Relaxed structures: LaAlSe2

In LaAlSe2, a fraction x of the Se atoms was replaced by S. Every composition used one cell of 8 atoms with 4 of these sites, and the atoms and the lattice relaxed.

LaAlSe2 (P21/m), relaxed in TPSS (VASP):
{"group": "P2_1/m", "cell": {"a": 5.997, "b": 4.174, "c": 8.286, "beta": 110.19}, "sites": [["Al", "2e", 0.2848, 0.75, 0.8114], ["La", "2e", 0.147, 0.75, 0.2934], ["Se", "2e", 0.2799, 0.25, 0.0621], ["Se", "2e", 0.2982, 0.25, 0.5897]]}

La2Al2Se3S (Pm), unstable to distortion according to a learned potential, relaxed in PBEsol (our DFT code):
{"group": "Pm", "cell": {"a": 5.88, "b": 4.069, "c": 8.095, "beta": 110.0}, "sites": [["Al", "1a", 0.7161, 0, 0.1958], ["Al", "1b", 0.285, 0.5, 0.8207], ["La", "1a", 0.8454, 0, 0.6929], ["La", "1b", 0.1506, 0.5, 0.2981], ["S", "1b", 0.7002, 0.5, 0.4035], ["Se", "1a", 0.2755, 0, 0.0592], ["Se", "1a", 0.3004, 0, 0.5908], ["Se", "1b", 0.7267, 0.5, 0.939]]}

LaAlSeS (Pm), unstable to distortion according to a learned potential, relaxed in r2SCAN (our DFT code):
{"group": "Pm", "cell": {"a": 5.93, "b": 4.083, "c": 8.225, "beta": 110.38}, "sites": [["Al", "1a", 0.7069, 0, 0.22], ["Al", "1b", 0.3069, 0.5, 0.807], ["La", "1a", 0.8537, 0, 0.7129], ["La", "1b", 0.1351, 0.5, 0.2815], ["S", "1b", 0.7, 0.5, 0.4055], ["S", "1b", 0.718, 0.5, 0.9282], ["Se", "1a", 0.2828, 0, 0.0604], ["Se", "1a", 0.2967, 0, 0.5844]]}

LaAlSeS (Pm), unstable to distortion according to a learned potential, relaxed in PBEsol (our DFT code):
{"group": "Pm", "cell": {"a": 5.84, "b": 4.036, "c": 8.012, "beta": 110.12}, "sites": [["Al", "1a", 0.7158, 0, 0.1989], ["Al", "1b", 0.297, 0.5, 0.8173], ["La", "1a", 0.8453, 0, 0.7047], ["La", "1b", 0.1461, 0.5, 0.2904], ["S", "1b", 0.7019, 0.5, 0.4045], ["S", "1b", 0.7192, 0.5, 0.9376], ["Se", "1a", 0.2773, 0, 0.0577], ["Se", "1a", 0.2973, 0, 0.5889]]}

LaAlSeS (Pm), unstable to distortion according to a learned potential, relaxed in TPSS (VASP):
{"group": "Pm", "cell": {"a": 5.905, "b": 4.091, "c": 8.129, "beta": 110.2}, "sites": [["Al", "1a", 0.7138, 0, 0.2058], ["Al", "1b", 0.2996, 0.5, 0.8145], ["La", "1a", 0.8481, 0, 0.7074], ["La", "1b", 0.1425, 0.5, 0.2874], ["S", "1b", 0.7016, 0.5, 0.4052], ["S", "1b", 0.7168, 0.5, 0.9342], ["Se", "1a", 0.2808, 0, 0.0589], ["Se", "1a", 0.2969, 0, 0.5867]]}

La2Al2SeS3 (Pm), unstable to distortion according to a learned potential, relaxed in PBEsol (our DFT code):
{"group": "Pm", "cell": {"a": 5.781, "b": 3.983, "c": 7.899, "beta": 109.8}, "sites": [["Al", "1a", 0.7054, 0, 0.1888], ["Al", "1b", 0.2847, 0.5, 0.8179], ["La", "1a", 0.8452, 0, 0.6927], ["La", "1b", 0.158, 0.5, 0.302], ["S", "1a", 0.2807, 0, 0.0588], ["S", "1a", 0.3006, 0, 0.5958], ["S", "1b", 0.697, 0.5, 0.4019], ["Se", "1b", 0.7283, 0.5, 0.9422]]}

LaAlS2 (P21/m), unstable to distortion according to a learned potential, relaxed in r2SCAN (our DFT code):
{"group": "P2_1/m", "cell": {"a": 5.835, "b": 3.983, "c": 7.968, "beta": 110.15}, "sites": [["Al", "2e", 0.3014, 0.75, 0.8032], ["La", "2e", 0.147, 0.75, 0.2888], ["S", "2e", 0.2852, 0.25, 0.0608], ["S", "2e", 0.301, 0.25, 0.5954]]}

LaAlS2 (P21/m), unstable to distortion according to a learned potential, relaxed in PBEsol (our DFT code):
{"group": "P2_1/m", "cell": {"a": 5.744, "b": 3.938, "c": 7.799, "beta": 109.96}, "sites": [["Al", "2e", 0.2938, 0.75, 0.8135], ["La", "2e", 0.1552, 0.75, 0.295], ["S", "2e", 0.2816, 0.25, 0.0569], ["S", "2e", 0.2997, 0.25, 0.5964]]}

LaAlS2 (P21/m), unstable to distortion according to a learned potential, relaxed in TPSS (VASP):
{"group": "P2_1/m", "cell": {"a": 5.807, "b": 3.994, "c": 7.903, "beta": 110.05}, "sites": [["Al", "2e", 0.2958, 0.75, 0.81], ["La", "2e", 0.1521, 0.75, 0.2927], ["S", "2e", 0.2845, 0.25, 0.059], ["S", "2e", 0.2997, 0.25, 0.5953]]}
